Relaxed structures from a DFT study of vanadium (V, which isn't a vacancy) on C's site in SiC (F-43m)

They can include metastable forms and reference structures, such as a clean host or a free molecule. Learned potentials proposed many of the starting structures, and made any amorphous part.

A periodic cell (C35Si36V, charge +3, atomic moments summing to 1.5 μB), relaxed in r2SCAN:
72
Lattice="0 -4.3567 8.7134 8.7134 0 4.3567 -4.3567 8.7134 0" pbc="T T T"
C -1.176 3.314 1.065
V 1.903 1.999 1.992
Si 2.292 -0.271 2.245
Si -0.315 2.229 2.238
Si -2.235 4.385 2.183
Si 0.027 6.499 2.182
C 3.287 1.086 3.248
C 1.068 -1.128 3.283
C -1.186 1.064 3.318
C 1.07 3.275 3.275
C -1.099 5.441 3.257
C 3.279 5.464 3.278
C 1.101 7.615 3.256
Si 6.508 2.178 4.349
Si -0.021 -0.003 4.357
Si 4.384 -0.029 4.359
Si -0.041 4.376 4.377
Si 4.355 4.352 4.353
Si -2.178 6.504 4.38
Si 2.185 6.542 4.357
Si 2.174 2.169 4.484
C 3.267 -1.092 5.43
C 5.429 1.089 5.435
C -1.098 3.252 5.44
C -3.277 5.432 5.445
C 1.113 5.438 5.418
C 5.418 5.455 5.433
C 1.064 1.079 5.452
C 3.274 3.271 5.454
C 3.278 7.653 5.46
Si -0.008 -2.181 6.507
Si 2.187 0.009 6.512
Si 6.496 -0.009 6.533
Si -0.016 2.176 6.545
Si 4.357 2.174 6.543
Si -2.178 4.344 6.51
Si 2.175 4.36 6.538
Si 0.03 6.533 6.491
Si 4.337 6.518 6.529
C -1.039 5.416 7.546
C 1.079 -1.08 7.578
C 5.438 -1.104 7.617
C -1.092 1.071 7.615
C 3.262 1.081 7.618
C -3.249 3.284 7.642
C 1.09 3.261 7.611
C 5.429 3.268 7.627
C 3.262 5.442 7.615
Si 2.267 -2.151 8.472
Si 6.544 -2.183 8.694
Si -0.006 -0.011 8.705
Si 4.369 0.006 8.685
Si -2.18 2.141 8.698
Si 2.185 2.187 8.696
Si 6.478 2.182 8.745
Si 0.017 4.345 8.697
Si 4.343 4.354 8.709
C 5.471 -3.289 9.784
C 3.298 -1.104 9.809
C 7.615 -1.096 9.792
C 1.091 1.086 9.777
C 5.414 1.076 9.827
C -1.048 3.195 9.767
C 3.27 3.262 9.803
Si 4.477 -2.186 10.865
Si 6.538 -0.002 10.883
Si 2.197 0.125 10.869
Si 4.356 2.188 10.889
Si 2.193 4.342 10.884
C 7.635 -3.251 11.994
C 5.446 -1.088 11.976
Si 4.324 4.33 13.033

A periodic cell (C71Si72V, charge +1, atomic moments summing to 1.4 μB), relaxed in r2SCAN:
144
Lattice="-8.7134 -6.535 6.535 -8.7134 -6.535 -6.535 8.7134 -6.535 6.535" pbc="T T T"
Si -6.42 -6.593 -4.05
C -9.801 -9.805 -3.262
C -7.632 -7.68 -3.192
C -5.359 -5.416 -3.158
Si -13.066 -10.876 -2.177
Si -10.887 -8.71 -2.178
Si -8.716 -6.542 -2.159
Si -6.525 -8.752 -2.135
Si -4.304 -6.542 -2.12
C -14.156 -11.978 -1.087
C -5.442 -11.979 -1.084
C -11.974 -9.797 -1.089
C -7.624 -9.822 -1.067
C -3.278 -9.791 -1.092
C -9.803 -7.625 -1.081
C -5.438 -7.63 -1.075
C -3.239 -5.444 -1.055
Si -13.009 -13.062 0.005
Si -10.883 -10.889 -0.005
Si -6.533 -10.9 0.011
Si -2.203 -10.877 -0.01
Si -8.713 -8.718 0.005
Si -4.353 -8.715 0.012
Si -6.535 -6.54 0.006
Si -2.163 -6.536 0.019
Si -4.362 -4.368 0.01
Si -0.007 -4.367 0.002
Si -2.223 -2.223 -0.006
V -15.602 -12.773 0.339
C -14.151 -14.163 1.11
C -5.442 -14.154 1.093
C -11.972 -11.974 1.097
C -7.625 -11.985 1.085
C -3.265 -11.982 1.089
C -9.804 -9.805 1.088
C -5.443 -9.805 1.095
C -1.045 -9.845 1.06
C -7.626 -7.626 1.092
C -3.248 -7.64 1.097
C 1.094 -7.62 1.088
C -5.447 -5.458 1.095
C -1.081 -5.447 1.105
C -3.287 -3.289 1.099
C 1.082 -3.28 1.099
C -1.172 -1.153 1.107
Si 0.125 -11.01 2.059
Si -13.055 -15.253 2.199
Si -10.881 -13.073 2.181
Si -6.533 -13.059 2.17
Si -2.195 -13.077 2.189
Si -13.06 -10.883 2.185
Si -8.716 -10.896 2.174
Si -4.353 -10.892 2.178
Si -10.892 -8.712 2.17
Si -6.54 -8.721 2.175
Si -2.143 -8.743 2.171
Si 2.192 -8.69 2.187
Si -4.345 -6.543 2.178
Si 0.011 -6.536 2.184
Si -2.179 -4.361 2.186
Si 2.183 -4.366 2.185
Si -0.003 -2.186 2.186
C -7.625 -14.136 3.247
C -1.042 -12.01 3.225
C 1.126 -9.844 3.227
C -9.802 -16.332 3.263
C -5.447 -16.335 3.267
C -11.97 -14.157 3.276
C -3.274 -14.16 3.275
C -9.803 -11.98 3.266
C -5.444 -11.975 3.265
C -11.976 -9.798 3.271
C -7.631 -9.801 3.268
C -3.249 -9.811 3.26
C -9.811 -7.62 3.257
C -5.442 -7.634 3.267
C -1.073 -7.639 3.26
C 3.272 -7.612 3.273
C -3.27 -5.451 3.277
C 1.096 -5.448 3.274
C 3.268 -3.271 3.27
Si -8.718 -17.417 4.35
Si -6.528 -15.205 4.32
Si -6.541 -10.896 4.348
Si -2.142 -10.899 4.327
Si -8.74 -8.72 4.345
Si -4.343 -8.72 4.349
Si 0.019 -8.741 4.33
Si -6.536 -6.522 4.296
Si -2.166 -6.544 4.349
Si -10.885 -15.248 4.361
Si -8.714 -13.065 4.352
Si -4.352 -13.059 4.354
Si -10.89 -10.896 4.358
Si 2.194 -10.878 4.385
Si 4.352 -8.714 4.356
Si 2.184 -6.534 4.364
Si 0.004 -4.362 4.362
Si 4.355 -4.358 4.356
C -7.636 -16.26 5.389
C -9.804 -14.149 5.446
C -5.439 -14.145 5.438
C -7.627 -11.978 5.443
C -3.246 -11.975 5.429
C 1.096 -11.982 5.45
C -9.806 -9.809 5.449
C -5.438 -9.806 5.434
C -1.073 -9.81 5.432
C -7.656 -7.627 5.445
C -3.26 -7.633 5.44
C 1.095 -7.637 5.435
C 5.438 -7.629 5.441
C -1.089 -5.453 5.442
C 3.274 -9.794 5.462
Si 8.385 -6.612 6.419
Si -6.465 -17.163 6.482
Si -8.717 -15.229 6.527
Si -4.317 -15.201 6.526
Si -6.536 -13.066 6.528
Si -2.165 -13.056 6.534
Si -4.342 -10.895 6.528
Si 0.01 -10.888 6.534
Si -6.534 -8.787 6.542
Si -2.165 -8.723 6.527
Si 2.184 -8.706 6.54
Si 0.004 -6.543 6.526
Si 4.357 -6.535 6.536
C -5.379 -16.25 7.642
C -3.247 -14.132 7.622
C -5.449 -11.976 7.609
C -1.082 -11.968 7.621
C -3.266 -9.797 7.619
C 1.095 -9.797 7.624
C -1.088 -7.627 7.616
Si -4.366 -13.063 8.697
Si -0.007 -13.069 8.704
Si -2.178 -10.887 8.709
Si 2.181 -10.886 8.707
Si 0.002 -8.707 8.708
Si 4.355 -8.713 8.714
C -3.294 -11.972 9.772
C 1.08 -11.973 9.795
Si -2.235 -13.075 10.839
C -1.198 -11.95 11.897

A periodic cell (C71Si72V, atomic moments summing to 1.9 μB), relaxed in r2SCAN:
144
Lattice="-8.7134 -6.535 6.535 -8.7134 -6.535 -6.535 8.7134 -6.535 6.535" pbc="T T T"
Si -8.714 -8.71 -4.354
Si -6.463 -6.607 -4.08
C -7.635 -7.695 -3.17
C -5.374 -5.435 -3.17
Si -13.063 -10.88 -2.183
Si -10.886 -8.712 -2.179
Si -8.716 -6.55 -2.159
Si -6.527 -8.758 -2.129
Si -4.314 -6.548 -2.13
C -14.143 -11.962 -1.105
C -5.443 -11.983 -1.085
C -11.972 -9.797 -1.092
C -7.626 -9.83 -1.062
C -3.276 -9.796 -1.091
C -9.805 -7.628 -1.077
C -5.438 -7.636 -1.071
C -3.245 -5.45 -1.06
Si -13.016 -13.061 0.011
Si -10.886 -10.89 -0.005
Si -6.533 -10.905 0.011
Si -2.195 -10.886 -0.013
Si -8.714 -8.721 0.007
Si -4.351 -8.72 0.012
Si -6.535 -6.545 0.006
Si -2.165 -6.538 0.015
Si -4.365 -4.373 0.007
Si -0.007 -4.364 0
Si -2.226 -2.224 -0.008
V -15.577 -12.743 0.325
C -5.443 -14.156 1.088
C -11.97 -11.973 1.098
C -7.627 -11.989 1.083
C -3.267 -11.984 1.088
C -1.036 -9.853 1.054
C -9.805 -9.807 1.089
C -5.444 -9.808 1.095
C -7.627 -7.63 1.094
C -3.245 -7.645 1.096
C 1.094 -7.62 1.085
C -5.448 -5.463 1.095
C -1.081 -5.45 1.1
C -3.29 -3.296 1.094
C 1.078 -3.279 1.099
C -1.186 -1.161 1.102
Si 0.161 -11.05 2.022
Si -13.063 -15.256 2.191
Si -10.886 -13.076 2.18
Si -6.533 -13.06 2.166
Si -2.194 -13.085 2.184
Si -13.075 -10.892 2.178
Si -8.717 -10.898 2.173
Si -4.351 -10.895 2.177
Si -2.136 -8.753 2.166
Si -10.895 -8.715 2.172
Si -6.539 -8.722 2.179
Si 2.193 -8.694 2.182
Si -4.343 -6.548 2.179
Si 0.01 -6.538 2.18
Si -2.177 -4.361 2.182
Si 2.181 -4.363 2.182
C -7.625 -14.133 3.24
C -1.037 -12.017 3.219
C 1.128 -9.853 3.218
C -11.972 -14.163 3.274
C -3.275 -14.163 3.274
C -9.806 -11.983 3.264
C -5.444 -11.977 3.263
C -11.983 -9.804 3.266
C -7.632 -9.807 3.266
C -3.247 -9.814 3.258
C -9.812 -7.626 3.259
C -5.441 -7.634 3.268
C -1.071 -7.643 3.257
C 3.27 -7.612 3.271
C -3.264 -5.453 3.269
C 1.094 -5.448 3.272
C -1.087 -3.27 3.27
C 3.268 -3.276 3.275
Si -6.527 -15.199 4.312
Si -8.714 -13.066 4.35
Si -6.539 -10.894 4.35
Si -2.136 -10.906 4.319
Si 0.022 -8.75 4.32
Si -6.549 -6.524 4.305
Si -2.168 -6.548 4.346
Si -8.714 -17.425 4.361
Si -10.886 -15.251 4.359
Si -4.35 -13.06 4.352
Si -10.896 -10.899 4.356
Si 2.193 -10.889 4.375
Si -8.731 -8.72 4.352
Si -4.346 -8.722 4.35
Si 4.349 -8.718 4.353
Si 2.183 -6.535 4.361
Si 0.001 -4.362 4.36
Si 4.356 -4.362 4.357
C -7.637 -16.239 5.374
C -9.806 -14.149 5.443
C -5.437 -14.142 5.435
C -7.627 -11.979 5.441
C -3.244 -11.976 5.427
C -9.812 -9.813 5.445
C -5.44 -9.806 5.438
C -1.071 -9.814 5.428
C -7.647 -7.643 5.43
C -3.261 -7.633 5.438
C 1.094 -7.641 5.43
C 5.434 -7.635 5.437
C -1.091 -5.456 5.44
C 1.095 -11.986 5.451
C 3.27 -9.8 5.458
Si -6.465 -17.146 6.463
Si -8.717 -15.229 6.521
Si -4.314 -15.2 6.523
Si -6.535 -13.066 6.526
Si -2.165 -13.056 6.534
Si -4.343 -10.893 6.525
Si 0.011 -10.891 6.533
Si -6.547 -8.767 6.547
Si -2.168 -8.726 6.523
Si 2.183 -8.71 6.535
Si 8.432 -6.606 6.462
Si 0.002 -6.547 6.523
Si 4.358 -6.538 6.532
C -5.375 -16.239 7.636
C -3.245 -14.131 7.622
C -5.448 -11.976 7.609
C -1.081 -11.971 7.622
C -3.263 -9.803 7.619
C 1.095 -9.799 7.622
C -5.428 -7.643 7.643
C -1.09 -7.63 7.615
Si -4.365 -13.064 8.698
Si -0.008 -13.071 8.708
Si -2.177 -10.889 8.71
Si 2.181 -10.888 8.708
Si 0.001 -8.711 8.708
Si 4.356 -8.715 8.709
C -3.291 -11.976 9.775
C 1.079 -11.972 9.792
C -1.087 -9.801 9.801
C 3.268 -9.797 9.795
Si -2.227 -13.079 10.847
C -1.188 -11.967 11.909

A periodic cell (C71Si72V, charge +2, atomic moments summing to 0.7 μB), relaxed in r2SCAN:
144
Lattice="-8.7134 -6.535 6.535 -8.7134 -6.535 -6.535 8.7134 -6.535 6.535" pbc="T T T"
C -9.775 -7.595 -5.418
Si -6.491 -6.77 -4.326
C -5.432 -5.431 -3.252
C -7.637 -7.69 -3.225
Si -10.89 -8.716 -2.184
Si -4.344 -6.563 -2.169
Si -8.722 -6.545 -2.173
Si -6.532 -8.756 -2.148
C -11.977 -9.81 -1.099
C -7.63 -9.822 -1.074
C -3.28 -9.802 -1.099
C -9.806 -7.63 -1.089
C -5.452 -7.63 -1.09
C -3.273 -5.441 -1.097
Si -8.72 -13.067 0.004
Si 0.027 -13.042 0.028
Si -10.881 -10.891 -0.007
Si -6.539 -10.9 0.008
Si -2.212 -10.885 -0.011
Si -8.714 -8.719 0.002
Si -4.364 -8.718 0.002
Si -6.535 -6.547 0.012
Si -2.183 -6.536 -0.005
Si -4.345 -4.354 0.009
Si -2.162 -2.165 0.001
C -11.971 -11.992 1.079
C -7.63 -11.98 1.091
C -3.275 -11.982 1.089
C -9.805 -9.802 1.093
C -5.449 -9.807 1.088
C -1.17 -9.753 1.07
C -7.625 -7.632 1.089
C -3.288 -7.609 1.08
C 1.074 -7.607 1.077
C -5.45 -5.438 1.084
C -1.09 -5.446 1.077
C -3.254 -3.256 1.087
C 1.089 -3.274 1.09
V 1.93 -11.093 1.956
Si -10.882 -13.079 2.182
Si -6.539 -13.062 2.171
Si -2.216 -13.083 2.187
Si -12.968 -10.9 2.183
Si -8.714 -10.888 2.183
Si -4.366 -10.892 2.179
Si -0.293 -10.853 2.233
Si -10.877 -8.704 2.181
Si -6.536 -8.721 2.174
Si -2.227 -8.679 2.185
Si 2.186 -8.591 2.17
Si -8.709 -6.539 2.174
Si -4.365 -6.529 2.17
Si -0.015 -6.523 2.178
Si -2.171 -4.359 2.166
Si 2.175 -4.364 2.183
Si -0.005 -2.206 2.187
C -7.63 -14.145 3.249
C -3.251 -5.45 3.242
C -11.979 -14.167 3.264
C -3.282 -14.172 3.269
C -9.806 -11.979 3.269
C -5.449 -11.984 3.265
C -1.18 -12.006 3.324
C -11.964 -9.79 3.279
C -7.623 -9.795 3.275
C -3.281 -9.8 3.272
C 1.076 -9.803 3.273
C -9.791 -7.617 3.278
C -5.446 -7.633 3.254
C -1.097 -7.625 3.263
C 3.279 -7.607 3.286
C 1.082 -5.45 3.269
C -1.095 -3.277 3.268
C 3.268 -3.282 3.272
Si -6.531 -15.218 4.314
Si -6.527 -6.546 4.322
Si -4.322 -4.351 4.306
Si -10.892 -15.255 4.355
Si -8.714 -13.068 4.352
Si -4.364 -13.07 4.355
Si -10.877 -10.889 4.367
Si -6.536 -10.895 4.351
Si -2.232 -10.887 4.395
Si -8.707 -8.702 4.368
Si -4.367 -8.714 4.357
Si -0.035 -8.701 4.378
Si 4.369 -8.706 4.367
Si -2.183 -6.532 4.356
Si 2.168 -6.524 4.369
Si -0.004 -4.362 4.36
Si 4.354 -4.367 4.359
Si 2.191 -10.908 4.471
C -7.638 -16.296 5.378
C -9.806 -14.16 5.441
C -5.452 -14.163 5.443
C -7.624 -11.981 5.439
C -5.447 -9.814 5.44
C -3.27 -7.628 5.444
C 1.082 -7.628 5.443
C -5.391 -5.469 5.359
C -1.093 -5.449 5.445
C 3.264 -5.449 5.45
C -9.775 -18.489 5.474
C -3.292 -11.991 5.465
C 1.075 -11.993 5.461
C -9.792 -9.793 5.454
C -1.101 -9.811 5.451
C 3.277 -9.785 5.462
C -7.597 -7.595 5.474
C 5.457 -7.617 5.453
Si -6.48 -17.401 6.272
Si -8.723 -15.243 6.526
Si -4.338 -15.241 6.505
Si -6.535 -13.058 6.523
Si -2.182 -13.075 6.535
Si -8.708 -10.896 6.532
Si -4.367 -10.899 6.544
Si -0.015 -10.894 6.547
Si -6.527 -8.744 6.529
Si -2.185 -8.715 6.541
Si 2.17 -8.703 6.546
Si -4.354 -6.544 6.528
Si 4.35 -6.535 6.536
C -5.436 -16.331 7.629
C -3.272 -14.168 7.629
C -5.451 -11.987 7.633
C -1.091 -11.994 7.625
C -3.256 -9.826 7.623
C 1.082 -9.802 7.62
C -5.398 -7.699 7.609
C -1.093 -7.626 7.622
C 3.264 -7.621 7.622
Si -4.343 -13.06 8.716
Si -2.172 -10.903 8.711
Si 2.175 -10.888 8.705
Si -4.327 -8.759 8.722
Si -0.004 -8.711 8.707
Si 4.352 -8.713 8.703
C -3.253 -11.983 9.815
C 1.089 -11.981 9.795
C -1.096 -9.802 9.793
C 3.268 -9.8 9.788
Si -2.162 -13.07 10.904
Si -0.008 -10.885 10.862

A periodic cell (C71Si72V, charge +3), relaxed in r2SCAN:
144
Lattice="-8.7134 -6.535 6.535 -8.7134 -6.535 -6.535 8.7134 -6.535 6.535" pbc="T T T"
C -9.784 -7.603 -5.422
Si -6.504 -6.797 -4.324
C -5.456 -5.438 -3.278
C -7.648 -7.692 -3.225
Si -10.893 -8.714 -2.186
Si -4.341 -6.579 -2.162
Si -8.727 -6.546 -2.17
Si -6.535 -8.761 -2.149
C -11.982 -9.812 -1.096
C -7.632 -9.822 -1.076
C -3.281 -9.801 -1.1
C -9.809 -7.63 -1.089
C -5.459 -7.63 -1.092
C -3.28 -5.442 -1.103
Si -10.876 -10.89 -0.012
Si -6.541 -10.9 0.007
Si -2.216 -10.887 -0.013
Si -8.714 -8.719 0
Si -4.366 -8.72 0.002
Si -6.536 -6.548 0.016
Si -2.186 -6.538 -0.006
Si -4.345 -4.358 0.014
Si -2.172 -2.175 -0.005
C -11.966 -11.992 1.078
C -7.631 -11.983 1.086
C -3.276 -11.982 1.087
C -9.805 -9.803 1.089
C -5.452 -9.807 1.086
C -1.16 -9.759 1.066
C -7.627 -7.631 1.088
C -3.289 -7.611 1.078
C 1.075 -7.608 1.077
C -5.451 -5.44 1.084
C -1.096 -5.446 1.075
C -3.258 -3.259 1.087
C 1.086 -3.276 1.088
V 1.986 -11.08 1.989
Si -10.876 -13.082 2.179
Si -6.541 -13.062 2.169
Si -2.216 -13.081 2.182
Si -12.931 -10.885 2.184
Si -8.714 -10.892 2.178
Si -4.369 -10.892 2.177
Si -0.265 -10.86 2.209
Si -10.873 -8.702 2.173
Si -6.538 -8.721 2.173
Si -2.228 -8.684 2.181
Si 2.182 -8.572 2.183
Si -8.712 -6.539 2.171
Si -4.367 -6.531 2.171
Si -0.018 -6.518 2.176
Si -2.176 -4.361 2.168
Si 2.174 -4.364 2.18
Si -0.013 -2.214 2.183
C -7.633 -14.146 3.247
C -3.258 -5.451 3.246
C -11.983 -14.164 3.257
C -3.281 -14.169 3.267
C -9.805 -11.98 3.266
C -5.452 -11.984 3.262
C -1.16 -12.002 3.31
C -11.959 -9.785 3.284
C -7.625 -9.799 3.27
C -3.281 -9.801 3.268
C 1.093 -9.811 3.258
C -9.795 -7.618 3.273
C -5.448 -7.632 3.255
C -1.099 -7.625 3.256
C 3.282 -7.603 3.285
C 1.081 -5.449 3.266
C -1.1 -3.279 3.268
C 3.266 -3.28 3.269
Si -6.535 -15.218 4.308
Si -4.366 -13.068 4.349
Si -6.538 -10.897 4.348
Si -6.532 -6.546 4.32
Si -4.33 -4.351 4.309
Si -10.893 -15.254 4.354
Si -8.714 -13.069 4.35
Si -10.873 -10.896 4.367
Si -2.228 -10.888 4.385
Si -8.713 -8.713 4.356
Si -4.368 -8.715 4.354
Si -0.049 -8.695 4.374
Si 4.369 -8.7 4.368
Si -2.185 -6.532 4.354
Si 2.167 -6.518 4.368
Si -0.005 -4.362 4.358
Si 4.351 -4.366 4.356
Si 2.182 -10.885 4.497
C -7.648 -16.295 5.376
C -9.809 -14.159 5.439
C -5.459 -14.161 5.439
C -7.627 -11.981 5.438
C -5.449 -9.814 5.437
C -1.099 -9.813 5.444
C -3.27 -7.628 5.441
C 1.083 -7.635 5.434
C -5.405 -5.466 5.377
C -1.093 -5.452 5.44
C 3.263 -5.448 5.448
C -9.783 -18.492 5.465
C -3.29 -11.991 5.457
C 1.076 -11.992 5.461
C -9.795 -9.796 5.451
C 3.282 -9.783 5.465
C -7.602 -7.604 5.464
C 5.454 -7.617 5.451
Si -6.505 -17.393 6.272
Si -8.727 -15.239 6.522
Si -4.341 -15.231 6.489
Si -6.536 -13.053 6.521
Si -2.186 -13.074 6.531
Si -8.712 -10.898 6.53
Si -4.367 -10.898 6.537
Si -6.533 -8.749 6.523
Si -2.185 -8.716 6.537
Si -8.732 -6.553 6.516
Si -4.35 -6.546 6.523
Si -0.008 -6.535 6.534
Si 4.348 -6.534 6.535
Si -0.018 -10.893 6.551
Si 2.167 -8.701 6.55
C -5.456 -16.347 7.631
C -3.28 -14.172 7.626
C -5.451 -11.985 7.628
C -1.096 -11.994 7.623
C -3.259 -9.823 7.617
C 1.081 -9.803 7.62
C -5.405 -7.692 7.603
C -1.093 -7.628 7.617
C 3.263 -7.621 7.621
Si -4.344 -13.055 8.711
Si -2.176 -10.901 8.707
Si 2.173 -10.889 8.705
Si -4.33 -8.76 8.718
Si -0.006 -8.711 8.706
Si 4.351 -8.713 8.703
C -3.257 -11.982 9.809
C 1.086 -11.981 9.794
C -1.1 -9.801 9.789
C 3.266 -9.801 9.789
Si -2.172 -13.073 10.894
Si -0.013 -10.886 10.854

A periodic cell (C35Si36V, charge +2, atomic moments summing to 0.7 μB), relaxed in r2SCAN:
72
Lattice="0 -4.3567 8.7134 8.7134 0 4.3567 -4.3567 8.7134 0" pbc="T T T"
C -1.064 3.245 1.069
Si 0.031 2.148 2.147
Si -2.169 4.34 2.189
Si 2.181 4.389 2.187
Si 0.003 6.535 2.203
Si 2.224 -0.017 2.421
C -1.058 1.07 3.244
C 1.117 3.247 3.237
C 1.076 -1.125 3.332
C 3.314 1.116 3.348
C -1.092 5.441 3.27
C 3.257 5.457 3.287
C 1.079 7.626 3.276
Si 8.407 -0.043 4.323
Si -2.165 2.177 4.339
Si 0.002 4.341 4.335
Si -0.005 0.001 4.383
Si 4.386 0.003 4.397
Si 2.188 2.201 4.383
Si 6.502 2.198 4.355
Si 4.343 4.356 4.363
Si -2.172 6.518 4.385
Si 2.132 6.506 4.364
C 1.086 1.109 5.439
C -1.08 3.253 5.426
C -3.284 5.445 5.449
C 3.27 -1.088 5.456
C 5.456 1.101 5.466
C 3.267 3.283 5.46
C 1.064 5.425 5.454
C 5.438 5.43 5.462
C 3.18 7.572 5.48
Si -2.168 4.364 6.426
Si -0.01 -2.168 6.537
Si 4.369 -2.155 6.538
Si 2.187 0.04 6.512
Si 0.003 2.182 6.534
Si 4.36 2.192 6.542
Si 2.181 4.364 6.539
Si 4.351 6.532 6.549
Si 6.511 0.003 6.556
C 5.439 -1.079 7.647
C 1.077 -1.022 7.584
C -1.091 1.087 7.614
C 3.271 1.103 7.622
C -3.287 3.268 7.635
C 1.095 3.264 7.621
C 5.452 3.27 7.63
C -1.085 5.441 7.619
C 3.259 5.452 7.632
Si 6.536 -2.165 8.72
Si 2.23 -1.924 8.688
Si -0.003 0.02 8.712
Si 4.381 0.049 8.714
Si -2.173 2.074 8.735
Si 2.181 2.176 8.713
Si 0.087 4.363 8.717
Si 4.346 4.358 8.711
V -2.443 4.577 8.923
C 5.434 -3.247 9.803
C 7.617 -1.084 9.812
C 3.314 -1.002 9.828
C 1.077 1.104 9.805
C 5.465 1.118 9.806
C -1.081 3.266 9.795
C 3.257 3.273 9.804
Si 4.352 -2.163 10.902
Si 6.527 0.002 10.889
Si 4.327 2.168 10.879
Si 2.138 4.353 10.87
C 7.538 -3.24 11.935
C 5.434 -1.069 11.984

A periodic cell (C35Si36V, charge +3), relaxed in HSE06:
72
Lattice="0 -4.3567 8.7134 8.7134 0 4.3567 -4.3567 8.7134 0" pbc="T T T"
C -1.158 3.306 1.066
V 1.981 1.981 1.983
Si 2.215 -0.261 2.218
Si -0.262 2.211 2.208
Si -2.22 4.378 2.184
Si 0.021 6.507 2.181
C 3.249 1.093 3.246
C 1.1 3.252 3.237
C 1.063 -1.157 3.306
C -1.163 1.066 3.301
C -1.09 5.435 3.26
C 3.285 5.47 3.284
C 1.094 7.622 3.258
Si -0.014 -0.007 4.353
Si 4.362 -0.036 4.357
Si 6.513 2.176 4.352
Si -0.032 4.357 4.36
Si 4.36 4.363 4.364
Si -2.182 6.494 4.381
Si 2.184 6.55 4.358
Si 2.184 2.19 4.481
C 3.259 -1.097 5.433
C 1.072 1.092 5.439
C 5.423 1.085 5.429
C -1.092 3.248 5.437
C 1.109 5.431 5.41
C 5.428 5.455 5.443
C 3.28 3.28 5.461
C -3.275 5.423 5.453
C 3.281 7.651 5.465
Si -0.014 -2.18 6.499
Si 2.181 0.016 6.505
Si 6.498 -0.009 6.532
Si -0.01 2.178 6.544
Si 4.361 2.175 6.544
Si -2.176 4.338 6.514
Si 2.171 4.36 6.54
Si 0.022 6.528 6.492
Si 4.334 6.512 6.539
C 1.063 -1.059 7.553
C 5.432 -1.106 7.617
C -1.092 1.078 7.615
C 3.256 1.084 7.617
C -3.246 3.284 7.648
C 1.086 3.265 7.617
C 5.436 3.265 7.626
C -1.046 5.418 7.56
C 3.255 5.437 7.621
Si 2.209 -2.15 8.452
Si 6.543 -2.18 8.696
Si -0.007 -0.003 8.7
Si 4.358 0.005 8.678
Si -2.177 2.147 8.704
Si 2.182 2.19 8.701
Si 6.49 2.176 8.735
Si 0.011 4.346 8.707
Si 4.347 4.352 8.711
C 5.471 -3.282 9.795
C 3.247 -1.117 9.805
C 7.611 -1.091 9.788
C 1.093 1.086 9.782
C 5.412 1.073 9.822
C -1.051 3.203 9.78
C 3.27 3.263 9.804
Si 4.487 -2.179 10.888
Si 6.54 0.002 10.881
Si 2.194 0.129 10.891
Si 4.359 2.193 10.894
Si 2.2 4.343 10.895
C 7.643 -3.249 11.999
C 5.451 -1.076 11.985
Si 4.339 4.34 13.051

A periodic cell (C35Si36V, charge +2, net moment 1 μB), relaxed in HSE06:
72
Lattice="0 -4.3567 8.7134 8.7134 0 4.3567 -4.3567 8.7134 0" pbc="T T T"
Si 0.022 0.029 0.024
C -1.178 3.317 1.063
V 1.914 1.961 1.957
Si 2.23 -0.244 2.21
Si -0.302 2.219 2.22
Si -2.227 4.388 2.184
Si 0.027 6.501 2.182
C 1.081 3.259 3.245
C 1.071 -1.155 3.305
C -1.185 1.064 3.314
C 3.278 1.093 3.26
C -1.09 5.435 3.264
C 3.281 5.467 3.282
C 1.1 7.618 3.261
Si -0.013 -0.006 4.349
Si 4.363 -0.024 4.347
Si 6.506 2.18 4.346
Si -0.02 4.357 4.361
Si 4.356 4.358 4.357
Si -2.179 6.499 4.381
Si 2.195 6.553 4.358
Si 2.192 2.165 4.454
C 3.267 -1.095 5.431
C 1.072 1.087 5.437
C 5.427 1.085 5.432
C -1.093 3.248 5.436
C 1.116 5.44 5.412
C 5.421 5.458 5.441
C 3.273 3.275 5.453
C -3.274 5.423 5.454
C 3.286 7.66 5.465
Si -0.012 -2.178 6.505
Si 2.184 0.014 6.504
Si 6.495 -0.011 6.535
Si -0.008 2.174 6.538
Si 4.358 2.174 6.539
Si -2.173 4.337 6.515
Si 2.173 4.358 6.535
Si 0.026 6.529 6.49
Si 4.335 6.521 6.54
C -1.037 5.415 7.545
C 1.073 -1.061 7.554
C 5.432 -1.107 7.617
C -1.092 1.074 7.61
C 3.263 1.083 7.617
C 1.088 3.262 7.614
C 5.432 3.268 7.626
C 3.255 5.437 7.62
C -3.246 3.292 7.657
Si 2.226 -2.163 8.462
Si 6.536 -2.184 8.697
Si -0.005 -0.008 8.7
Si 4.357 -0.003 8.693
Si -2.174 2.147 8.704
Si 2.184 2.186 8.7
Si 6.482 2.178 8.743
Si 0.007 4.344 8.708
Si 4.346 4.354 8.712
C 5.467 -3.288 9.795
C 3.275 -1.106 9.805
C 7.609 -1.093 9.786
C 1.096 1.082 9.778
C 5.409 1.083 9.829
C -1.042 3.187 9.781
C 3.27 3.264 9.807
Si 4.454 -2.191 10.881
Si 6.534 -0.002 10.881
Si 2.202 0.107 10.871
Si 4.358 2.198 10.906
Si 2.201 4.346 10.901
C 7.646 -3.247 12.005
C 5.444 -1.082 11.976
